Relaxed structures: CuO

Biaxial strain was applied to CuO in the (001) plane. Positive strain is tensile. The atoms and the rest of the lattice relaxed, so that the only stress is the imposed one.

CuO (P42/mmc), -0.8% biaxial strain in the (001) plane, relaxed in r2SCAN (VASP):
{"group": "P4_2/mmc", "cell": {"a": 2.875, "c": 5.166}, "sites": [["Cu", "2c", 0, 0.5, 0], ["O", "2f", 0.5, 0.5, 0.25]]}

CuO (P42/mmc), -0.8% biaxial strain in the (001) plane, relaxed in PBE (GPAW):
{"group": "P4_2/mmc", "cell": {"a": 2.934, "c": 5.21}, "sites": [["Cu", "2c", 0, 0.5, 0], ["O", "2f", 0.5, 0.5, 0.25]]}

CuO (P42/mmc), +0.8% biaxial strain in the (001) plane, relaxed in r2SCAN (VASP):
{"group": "P4_2/mmc", "cell": {"a": 2.922, "c": 5.106}, "sites": [["Cu", "2c", 0, 0.5, 0], ["O", "2f", 0.5, 0.5, 0.25]]}

CuO (P42/mmc), +0.8% biaxial strain in the (001) plane, relaxed in PBE (GPAW):
{"group": "P4_2/mmc", "cell": {"a": 2.982, "c": 5.148}, "sites": [["Cu", "2c", 0, 0.5, 0], ["O", "2f", 0.5, 0.5, 0.25]]}

CuO (P42/mmc), +1.6% biaxial strain in the (001) plane, relaxed in r2SCAN (VASP):
{"group": "P4_2/mmc", "cell": {"a": 2.945, "c": 5.078}, "sites": [["Cu", "2c", 0, 0.5, 0], ["O", "2f", 0.5, 0.5, 0.25]]}

CuO (P42/mmc), +1.6% biaxial strain in the (001) plane, relaxed in PBE (GPAW):
{"group": "P4_2/mmc", "cell": {"a": 3.005, "c": 5.119}, "sites": [["Cu", "2c", 0, 0.5, 0], ["O", "2f", 0.5, 0.5, 0.25]]}

CuO (P42/mmc), +1.6% biaxial strain in the (001) plane, other dimensions held, relaxed in r2SCAN (VASP):
{"group": "P4_2/mmc", "cell": {"a": 2.945, "c": 5.135}, "sites": [["Cu", "2c", 0, 0.5, 0], ["O", "2f", 0.5, 0.5, 0.25]]}

CuO (P42/mmc), +1.6% biaxial strain in the (001) plane, other dimensions held, relaxed in PBE (GPAW):
{"group": "P4_2/mmc", "cell": {"a": 3.005, "c": 5.179}, "sites": [["Cu", "2c", 0, 0.5, 0], ["O", "2f", 0.5, 0.5, 0.25]]}
